Computed properties of Hf3W5N8 (Pmm2)

Hf3W5N8 was built from Hf3Nb5N8 (Pmm2; itself made from NbN by substitution) by replacing Nb by W.

How was it computed?
PBEsol: plane-wave DFT, gave the structure
PET-OMat-S: machine-learned potential, relaxed for itself

Computing times, on virtual CPUs of a shared Intel Xeon (Granite Rapids) server
Method | k-points | One run
PBEsol | 10×3×6 | 2.7 min on 2 CPUs
r2SCAN+SOC | 10×3×6 | 15 min on 4 CPUs
PET-OMat-S | n/a | under 1 s on 1 CPU
One run is the wall time to compute the 16-atom cell from scratch, at fixed geometry with those k-points, plus any analysis of its bands, orbitals and charges, which differs between methods.

The density of states is a broadened average over interpolated bands, and can be 20% or more from the value at the Fermi level itself.

What does the calculation predict?
Formation energy (eV/atom): PBEsol gives −0.834, PET-OMat-S gives −0.711
Volume per atom (Å³): PBEsol gives 10.42, PET-OMat-S gives 10.69
Bulk modulus (GPa): PET-OMat-S gives 335
Density of states within 0.4 eV of E_F (states/eV per atom): PBEsol gives 0.26

It has no band gap in PBEsol, and the states at the Fermi level are mainly W d.

What is known of its stability?
At 0 K, PET-OMat-S finds no imaginary vibration in a supercell of 64 atoms.

Where are the atoms?
data_Hf3W5N8
_symmetry_space_group_name_H-M 'Pmm2'
_symmetry_Int_Tables_number 25
_cell_length_a 2.943
_cell_length_b 11.143
_cell_length_c 5.084
_cell_angle_alpha 90
_cell_angle_beta 90
_cell_angle_gamma 90
loop_
_atom_site_label
_atom_site_fract_x
_atom_site_fract_y
_atom_site_fract_z
N1 0 0.3765 0.9826
N2 0 0.1189 0.9918
N3 0.5 0.3706 0.5172
N4 0.5 0.1205 0.51
W1 0 0 0.3267
W2 0.5 0.5 0.8367
W3 0 0.2482 0.6646
W4 0.5 0 0.8343
Hf1 0 0.5 0.3313
Hf2 0.5 0.2498 0.1693